Relaxed structures: AgAlO2

A uniaxial stress strained AgAlO2 along [010]. Positive strain is tensile. The atoms and the rest of the lattice relaxed, so that the only stress is the imposed one.

AgAlO2 (Pna21), relaxed in PBEsol (GPAW):
{"group": "Pna2_1", "cell": {"a": 5.36, "b": 6.911, "c": 5.468}, "sites": [["Ag", "4a", 0.0581, 0.1454, 0.0104], ["Al", "4a", 0.0721, 0.6242, 0.0013], ["O", "4a", 0.0349, 0.5688, 0.316], ["O", "4a", 0.107, 0.1649, 0.4371]]}

AgAlO2 (Pna21), +0.5% uniaxial strain along [010], relaxed in r2SCAN (VASP):
{"group": "Pna2_1", "cell": {"a": 5.381, "b": 7.003, "c": 5.409}, "sites": [["Ag", "4a", 0.052, 0.1354, 0.0032], ["Al", "4a", 0.0646, 0.6245, 0.0035], ["O", "4a", 0.031, 0.5677, 0.3183], ["O", "4a", 0.1207, 0.1737, 0.4397]]}

AgAlO2 (Pna21), +0.5% uniaxial strain along [010], relaxed in PBEsol (GPAW):
{"group": "Pna2_1", "cell": {"a": 5.348, "b": 6.945, "c": 5.457}, "sites": [["Ag", "4a", 0.057, 0.1453, 0.0096], ["Al", "4a", 0.0721, 0.6242, 0.0014], ["O", "4a", 0.0346, 0.5686, 0.3165], ["O", "4a", 0.1063, 0.1652, 0.4373]]}

AgAlO2 (Pna21), +1% uniaxial strain along [010], relaxed in r2SCAN (VASP):
{"group": "Pna2_1", "cell": {"a": 5.372, "b": 7.038, "c": 5.397}, "sites": [["Ag", "4a", 0.0509, 0.135, 0.0025], ["Al", "4a", 0.0643, 0.6245, 0.0036], ["O", "4a", 0.0307, 0.5677, 0.3191], ["O", "4a", 0.1205, 0.1742, 0.4397]]}

AgAlO2 (Pna21), +1% uniaxial strain along [010], relaxed in PBEsol (GPAW):
{"group": "Pna2_1", "cell": {"a": 5.337, "b": 6.98, "c": 5.447}, "sites": [["Ag", "4a", 0.056, 0.1452, 0.0088], ["Al", "4a", 0.072, 0.6242, 0.0014], ["O", "4a", 0.0343, 0.5685, 0.3171], ["O", "4a", 0.1057, 0.1656, 0.4374]]}

AgAlO2 (Pna21), +1.5% uniaxial strain along [010], relaxed in r2SCAN (VASP):
{"group": "Pna2_1", "cell": {"a": 5.359, "b": 7.073, "c": 5.388}, "sites": [["Ag", "4a", 0.0501, 0.1351, 0.0021], ["Al", "4a", 0.0642, 0.6245, 0.0036], ["O", "4a", 0.0305, 0.5674, 0.3194], ["O", "4a", 0.1199, 0.1744, 0.4397]]}

AgAlO2 (Pna21), +1.5% uniaxial strain along [010], relaxed in PBEsol (GPAW):
{"group": "Pna2_1", "cell": {"a": 5.326, "b": 7.014, "c": 5.436}, "sites": [["Ag", "4a", 0.0551, 0.1451, 0.0081], ["Al", "4a", 0.0719, 0.6242, 0.0015], ["O", "4a", 0.034, 0.5683, 0.3177], ["O", "4a", 0.1051, 0.1659, 0.4376]]}

AgAlO2 (Pna21), +1.5% uniaxial strain along [010], other dimensions held, relaxed in r2SCAN (VASP):
{"group": "Pna2_1", "cell": {"a": 5.392, "b": 7.073, "c": 5.421}, "sites": [["Ag", "4a", 0.0522, 0.1349, 0.0025], ["Al", "4a", 0.0636, 0.6245, 0.0036], ["O", "4a", 0.0301, 0.5671, 0.3184], ["O", "4a", 0.1217, 0.1749, 0.4403]]}

AgAlO2 (Pna21), +1.5% uniaxial strain along [010], other dimensions held, relaxed in PBEsol (GPAW):
{"group": "Pna2_1", "cell": {"a": 5.36, "b": 7.014, "c": 5.468}, "sites": [["Ag", "4a", 0.0563, 0.1442, 0.0085], ["Al", "4a", 0.0706, 0.6241, 0.0017], ["O", "4a", 0.0337, 0.5685, 0.3172], ["O", "4a", 0.1082, 0.1669, 0.4375]]}
